Orthorhombic Zn4SSe2Te from first principles

Zn4SSe2Te was derived from Zn4SSe2Te (I-4; itself made from ZnSe by substitution) by rearranging the S and Se atoms into a pattern of space group Ama2.

PBE: plane-wave DFT (VASP), gave the structure
HSE06@PBE: hybrid DFT (GPAW), at the PBE geometry
PET-OMat-S: machine-learned potential, relaxed for itself

Computing times, on virtual CPUs of a shared server
Method | k-points | One run
PBE (VASP) | 4×4×3 | not given
GLLB-SC (GPAW) | 4×4×3 | 6.5 min on 2 CPUs
HSE06@PBE (GPAW) | 2×2×2 | 5.3 min on 4 CPUs
PET-OMat-S | n/a | under 1 s on 1 CPU
One run is the wall time to compute the 16-atom cell from scratch, at fixed geometry with those k-points, plus any analysis of its bands, orbitals and charges, which differs between methods.

Spin-orbit coupling is left out of the properties listed below, though the crystal holds Te. The formation energy's elemental references include the S8 molecule.

Band gap (eV): PBE gives 1.07, HSE06@PBE gives 2.00
Formation energy (eV/atom): PBE gives −0.641, PET-OMat-S gives −0.651
Volume per atom (Å³): PBE gives 24.10, PET-OMat-S gives 24.14
Bulk modulus (GPa): PET-OMat-S gives 54

In PBE the gap is direct in this ordered cell; the valence edge is mainly Se p and Te p. The force field Stillinger-Weber disagrees on the bulk modulus, giving 75 GPa.

At 0 K, PET-OMat-S finds no imaginary vibration at the zone centre. In PBE another ordering, of space group Fmm2, lies 10 meV/atom lower.

The crystal is orthorhombic (Ama2). Its primitive cell in POSCAR format:
Zn4SSe2Te
1.0
-2.8907 -5.767 2.8907
-2.8907 5.767 2.8907
-5.7827 0 -5.7827
S Se Zn Te
2 4 8 2
Direct
0.9996 0.0004 0
0.9996 0.0004 0.5
0.5007 0.4993 0.5
0.5011 0.0014 0.25
0.9986 0.4989 0.75
0.5007 0.4993 0
0.3593 0.1246 0.0108
0.8754 0.6407 0.5108
0.3673 0.6088 0.75
0.8756 0.1038 0.25
0.8754 0.6407 0.9892
0.3593 0.1246 0.4892
0.3912 0.6327 0.25
0.8962 0.1244 0.75
0.5005 0.0005 0.75
0.9995 0.4995 0.25